Monoclinic MoPt3Ni from first principles

The starting structure is a calculated one from the Alexandria database (agm005793838).

How was it computed?
Structure relaxed by r2SCAN in the program VASP. Relaxed separately: the machine-learned potential PET-OMat-S.

Computing times, on virtual CPUs of a shared Intel Xeon server
Method | k-points | One run
r2SCAN (VASP) | 7×7×7 | not given
r2SCAN (GPAW) | 7×7×7 | 12 min on 8 CPUs
PET-OMat-S | n/a | under 1 s on 1 CPU
One run is the wall time to compute the 10-atom cell from scratch, at fixed geometry with those k-points, plus any analysis of its bands, orbitals and charges, which differs between methods.

The properties listed below are for a state with no moment on Ni. The density of states is a broadened average over interpolated bands, and can be 20% or more from the value at the Fermi level itself.

What does the calculation predict?
Property | r2SCAN | PET-OMat-S
Formation energy (eV/atom) | −0.238 | −0.245
Volume per atom (Å³) | 14.38 | 14.60
Bulk modulus (GPa) | n/a | 240
Density of states at E_F (states/eV per atom) | 0.92 | n/a

It has no band gap in r2SCAN, and the states at the Fermi level are mainly Pt d, Ni d and Mo d.

What is known of its stability?
At 0 K, PET-OMat-S finds no imaginary vibration in a supercell of 80 atoms.

Where are the atoms?
data_MoPt3Ni
_symmetry_space_group_name_H-M 'C2/c'
_symmetry_Int_Tables_number 15
_cell_length_a 4.717
_cell_length_b 13.764
_cell_length_c 4.701
_cell_angle_alpha 90
_cell_angle_beta 109.59
_cell_angle_gamma 90
loop_
_atom_site_label
_atom_site_fract_x
_atom_site_fract_y
_atom_site_fract_z
Ni1 0 0.6519 0.25
Mo1 0 0.1492 0.75
Pt1 0 0.4447 0.25
Pt2 0 0.2495 0.25
Pt3 0 0.0533 0.25